Computed properties of InSc3SeTe5 (R3m)

InSc3SeTe5 was modelled from BiSb3SeTe5 (R3m; itself made from BiSb3Te6 by substitution) by replacing Bi by In, then replacing Sb by Sc.

How was it computed?
We optimised the atoms and lattice with plane-wave r2SCAN+D3(BJ) in our DFT code, keeping the symmetry. We then ran the hybrid HSE06+D3(BJ) (VASP) on the result.

Computing times, on virtual CPUs of a shared AMD EPYC server
Method | k-points | One run
r2SCAN+D3(BJ) (our DFT code) | 8×8×8 | 2.5 min on 2 CPUs
r2SCAN+rVV10 (VASP) | 8×8×8 | not given
sX-LDA (VASP) | 4×4×4 | not given
HSE06+D3(BJ) (VASP) | 4×4×4 | not given
One run is the wall time to compute the 10-atom cell from scratch, at fixed geometry with those k-points, plus any analysis of its bands, orbitals and charges, which differs between methods.

A machine-learned potential finds that this structure, once disturbed, distorts and gains at least 15 meV per atom. Spin-orbit coupling is left out of the properties listed below, though the crystal holds Te.

Where are the atoms?
The crystal is trigonal (R3m). Its primitive cell in fractional coordinates:
a, b, c = 4.101, 4.101, 20.245 Å; α, β, γ = 90°, 95.81°, 120°
Se 0.003 0.5015 0.5045
Sc 0.6031 0.3015 0.9046
Sc 0.3958 0.6979 0.0937
Sc 0.3915 0.1958 0.5873
Te 0.7804 0.3902 0.1707
Te 0.7765 0.8882 0.6647
Te 0.2235 0.1117 0.3352
Te 0.219 0.6095 0.8284
Te 0.9999 0.9999 0.9998
In 0.6074 0.8037 0.4111

What is known of its stability?
At 0 K, r2SCAN+D3(BJ) finds it unstable, with imaginary vibration at the zone centre (down to 30i cm⁻¹).

What does the calculation predict?
Property | Method and value
Band gap (eV) | r2SCAN+D3(BJ) gives 0.53, HSE06+D3(BJ) gives 0.83
Formation energy (eV/atom) | r2SCAN+D3(BJ) gives −1.193
Volume per atom (Å³) | r2SCAN+D3(BJ) gives 29.28
Harmonic-mean electron mass (m_e) | r2SCAN+D3(BJ) gives 0.406

In r2SCAN+D3(BJ) the gap is indirect; the valence edge is mainly Te p; the conduction edge is mainly Sc d, In s and Te p. Local-orbital LDA in the program SIESTA disagrees on the band gap, giving 0.00 eV. VdW-DF2 in the program VASP disagrees on the volume per atom, giving 33.09 Å³.